Relaxed structures: LaFeAl11

One point defect at a time was put into LaFeAl11: Al vacancy (next to 8 Al and 2 Fe); La interstitial; H interstitial. The perfect cell has 26 atoms. Its lattice was held, and the atoms relaxed.

A neutral Al vacancy (next to 8 Al and 2 Fe) in LaFeAl11 (P-1), 26-atom cell, relaxed in r2SCAN:
25
Lattice="2.5785 -6.2878 -0.0181 2.7239 0 6.7 -7.7355 -6.2878 0.0544" pbc="T T T"
Al -3.868 -9.432 0.027
Al -1.289 -3.144 0.009
Al -1.262 -9.353 0.053
La -2.525 -6.26 0.089
Al -5.166 -7.687 1.585
Al -5.157 -4.927 1.584
Al 0.086 -7.585 1.772
Al 0.06 -4.942 1.751
Al 2.674 -4.236 2.374
Al 0.097 -2.103 2.423
Al -2.415 -8.447 2.479
Al -2.441 -4.08 2.504
Fe -6.256 -6.311 3.355
Al -3.795 -6.288 3.386
Fe -1.334 -6.264 3.417
Al 2.586 -2.207 4.214
Al -2.597 -10.416 4.276
Al 0.05 -8.339 4.326
Al 0.048 -4.185 4.296
Al 2.664 -7.634 4.949
Al 2.638 -4.991 4.928
Al -2.433 -7.648 5.188
Al -2.424 -4.889 5.188
Al 3.986 -3.223 6.647
La 2.67 -0.027 6.629

A neutral Al vacancy (next to 8 Al and 2 Fe) in LaFeAl11 (P-1), 26-atom cell, relaxed in PBEsol:
25
Lattice="2.5802 -6.2747 -0.0179 2.7261 -0.0001 6.6942 -7.7402 -6.2745 0.0537" pbc="T T T"
Al -3.87 -9.412 0.027
Al -1.29 -3.137 0.009
Al -1.264 -9.34 0.059
La -2.525 -6.249 0.102
Al -5.178 -7.67 1.573
Al -5.172 -4.937 1.565
Al 0.082 -7.549 1.739
Al 0.051 -4.928 1.718
Al 2.654 -4.285 2.385
Al 0.073 -2.054 2.432
Al -2.408 -8.423 2.479
Al -2.444 -4.067 2.508
Fe -6.257 -6.308 3.357
Al -3.797 -6.275 3.383
Fe -1.337 -6.241 3.408
Al 2.59 -2.207 4.204
Al -2.605 -10.401 4.269
Al 0.072 -8.264 4.309
Al 0.073 -4.22 4.28
Al 2.675 -7.622 4.976
Al 2.644 -5 4.955
Al -2.422 -7.612 5.201
Al -2.417 -4.879 5.192
Al 3.991 -3.21 6.635
La 2.671 -0.026 6.61

A neutral La interstitial in LaFeAl11 (P-1), 26-atom cell, relaxed in r2SCAN:
27
Lattice="2.5785 -6.2878 -0.0181 2.7239 0 6.7 -7.7355 -6.2878 0.0544" pbc="T T T"
Al -1.248 -2.927 0.342
Al 1.416 -3.113 0.523
La 2.232 -6.211 0.562
Al -3.395 -8.643 1.367
Al -0.361 -7.596 1.689
Al -2.786 -11.2 1.783
Al -0.223 -4.678 2.058
Al -5.529 -7.527 2.176
Al -2.983 -3.852 2.225
Al 2.666 -3.928 2.796
Al -0.219 -2.081 2.782
Al -3.15 -6.492 2.866
Fe 3.582 -6.199 3.519
Fe -0.969 -6.394 3.563
Al -2.343 -8.903 3.73
Al 1.308 -6.064 3.659
Al -2.204 -11.594 4.37
Al -1.826 -4.42 4.393
Al 0.123 -8.245 4.455
Al 0.663 -3.681 4.642
Al -5.013 -8.087 4.698
Al 3.018 -4.639 5.34
Al 2.763 -7.439 5.419
La -2.461 -6.859 5.921
Al -1.275 -9.979 6.026
Al 1.347 -9.393 6.569
La 0.4 -5.912 6.702

A neutral La interstitial in LaFeAl11 (P-1), 26-atom cell, relaxed in PBEsol:
27
Lattice="2.5802 -6.2747 -0.0179 2.7261 -0.0001 6.6942 -7.7402 -6.2745 0.0537" pbc="T T T"
Al -1.24 -2.914 0.354
Al 1.424 -3.115 0.496
La 2.252 -6.207 0.579
Al -3.352 -8.593 1.35
Al -0.364 -7.548 1.66
Al -2.791 -11.188 1.763
Al -0.236 -4.702 2.024
Al -5.531 -7.542 2.171
Al -3.007 -3.82 2.236
Al 2.678 -3.927 2.78
Al -0.24 -2.084 2.784
Al -3.159 -6.453 2.854
Fe 3.569 -6.188 3.484
Fe -0.987 -6.406 3.568
Al 1.288 -6.051 3.658
Al -2.385 -8.882 3.761
Al -2.226 -11.585 4.379
Al -1.782 -4.403 4.379
Al 0.099 -8.231 4.484
Al 0.699 -3.648 4.641
Al -4.996 -8.066 4.715
Al 3.023 -4.657 5.346
Al 2.772 -7.396 5.428
La -2.462 -6.831 5.916
Al -1.263 -9.991 6.041
Al 1.371 -9.376 6.554
La 0.379 -5.882 6.682

A neutral H interstitial in LaFeAl11 (P-1), 26-atom cell, relaxed in r2SCAN:
27
Lattice="2.5785 -6.2878 -0.0181 2.7239 0 6.7 -7.7355 -6.2878 0.0544" pbc="T T T"
Al -3.885 -9.431 0.027
Al -1.306 -3.144 0.009
Al 1.281 -3.142 0.002
La -7.723 -6.289 0.062
Al -0.032 -7.654 1.577
Al -0.032 -4.917 1.588
Al -5.189 -7.704 1.692
Al -5.191 -4.879 1.679
Al -2.474 -8.454 2.446
Al -2.482 -4.117 2.434
Al 2.668 -4.126 2.441
Al 0.08 -2.167 2.444
Fe 3.928 -6.281 3.344
Al -3.812 -6.288 3.386
Fe -1.238 -6.295 3.356
Al 1.345 -6.288 3.35
Al -2.571 -10.409 4.309
Al 0.021 -8.45 4.26
Al 0.031 -4.121 4.275
Al 2.595 -2.171 4.285
Al -2.432 -7.695 5.095
Al 2.723 -7.659 5.113
Al -2.434 -4.873 5.083
Al 2.723 -4.922 5.123
Al 1.41 -9.434 6.698
H -2.451 -6.287 6.725
La 0.1 -6.286 6.711

A neutral H interstitial in LaFeAl11 (P-1), 26-atom cell, relaxed in PBEsol:
27
Lattice="2.5802 -6.2747 -0.0179 2.7261 -0.0001 6.6942 -7.7402 -6.2745 0.0537" pbc="T T T"
Al -3.887 -9.412 0.027
Al -1.307 -3.137 0.009
Al 1.281 -3.133 0.007
La -7.714 -6.274 0.066
Al -0.033 -7.626 1.553
Al -0.034 -4.919 1.565
Al -5.196 -7.679 1.683
Al -5.197 -4.876 1.669
Al -2.468 -8.428 2.439
Al -2.479 -4.119 2.424
Al 2.674 -4.124 2.444
Al 0.083 -2.153 2.445
Fe -1.239 -6.282 3.342
Al 1.346 -6.275 3.347
Al -3.814 -6.275 3.383
Fe 3.931 -6.267 3.351
Al 0.018 -8.425 4.25
Al -2.579 -10.396 4.309
Al 0.03 -4.121 4.267
Al 2.592 -2.156 4.288
Al -2.43 -7.672 5.097
Al 2.727 -7.63 5.129
Al -2.432 -4.871 5.083
Al 2.726 -4.923 5.141
Al 1.411 -9.416 6.688
H -2.451 -6.274 6.726
La 0.086 -6.275 6.7
